AlGa7C2O8 (P1)

AlGa7C2O8 was derived from Al4CO4 (Cmc21) by replacing 87.5% of the Al by Ga in an ordered pattern.

How was it computed?
Structure relaxed by PBEsol in the program VASP. Also run on that structure: the hybrid HSE06@PBE (GPAW). Relaxed separately: the machine-learned potential MACE-MPA-0.

Computing times, on virtual CPUs of a shared server
Method | k-points | One run
PBEsol (VASP) | 5×5×3 | not given
HSE06@PBE (GPAW) | 3×3×2 | 3.1 min on 4 CPUs
MACE-MPA-0 | n/a | under 1 s on 1 CPU
One run is the wall time to compute the 18-atom cell from scratch, at fixed geometry with those k-points, plus any analysis of its bands, orbitals and charges, which differs between methods.

The formation energy's elemental references include diamond-cubic C.

What does the calculation predict?
Method | Band gap (eV) | Formation energy (eV/atom) | Volume per atom (Å³) | Bulk modulus (GPa)
PBEsol | 2.87 | −1.519 | 13.51 | n/a
HSE06@PBE | 4.29 | n/a | n/a | n/a
MACE-MPA-0 | n/a | −1.528 | 13.87 | 81

In PBEsol the gap is direct; the valence edge is mainly O p and C p.

What is known of its stability?
At 0 K, MACE-MPA-0 finds no imaginary vibration in a supercell of 72 atoms.

Where are the atoms?
The crystal is triclinic (P1). Its primitive cell in extended XYZ format, in Å:
18
Lattice="-2.9665 -4.393 0.007 -2.9641 4.3913 0.0079 0.0237 -0.001 -9.3379" pbc="T T T"
C -2.906 2.667 -5.71
C -2.973 -2.673 -1.083
O -1.423 0.591 -7.673
O -4.494 -0.62 -3.057
O -4.469 0.612 -7.664
O -1.448 -0.613 -3.016
O -2.988 -0.571 -5.51
O -2.977 0.559 -0.858
O -3.002 -2.706 -4.191
O -2.938 2.733 -8.862
Ga -1.573 1.476 -0.003
Ga -4.366 1.49 0.006
Ga -1.543 -1.495 -4.691
Ga -2.938 0.923 -6.577
Ga -2.975 -0.918 -1.931
Ga -2.934 3.837 -7.295
Ga -2.97 -3.857 -2.659
Al -4.268 -1.456 -4.638